Relaxed structures: Cd2ZnCl6

Sheets with different numbers of (001) layers were taken from layered Cd2ZnCl6, stacked as in the bulk. Indices refer to the conventional cell of the ordered crystal (C2/m). On the hexagonal axes of the simpler crystal in which Zn and Cd aren't told apart, (001) is of the type {0001}. Each sheet stands free in vacuum, and its atoms and in-plane lattice relaxed.

A sheet of Cd2ZnCl6 (C2/m), 1 layer, relaxed in PBE+D3(BJ) (VASP):
9
Lattice="6.4969 0 0 -3.2484 5.6264 0 0 0 15.8511" pbc="T T F"
Cl 2.04 0 6.493
Cl -1.02 1.767 6.493
Cl 2.228 3.859 6.493
Zn 0 0 7.926
Cd 3.248 1.875 7.926
Cd 0 3.751 7.926
Cl 4.456 0 9.358
Cl 1.02 1.767 9.358
Cl -2.228 3.859 9.358

A sheet of Cd2ZnCl6 (C2/m), 2 layers, relaxed in PBE+D3(BJ) (VASP):
18
Lattice="6.498 0 0 -3.249 5.6296 0 0 0 21.6751" pbc="T T F"
Cl 2.04 0 6.463
Cl -1.019 1.771 6.46
Cl 2.23 3.858 6.46
Zn 0.002 0 7.888
Cd 3.249 1.879 7.894
Cd 0 3.751 7.894
Cl 4.46 0 9.305
Cl 1.021 1.768 9.322
Cl -2.228 3.861 9.322
Cl 6.377 0 12.37
Cl 3.317 1.768 12.353
Cl 0.068 3.861 12.353
Zn 4.336 0 13.788
Cd 1.09 1.879 13.781
Cd -2.159 3.751 13.781
Cl 2.299 0 15.213
Cl 5.357 1.771 15.215
Cl 2.108 3.858 15.215
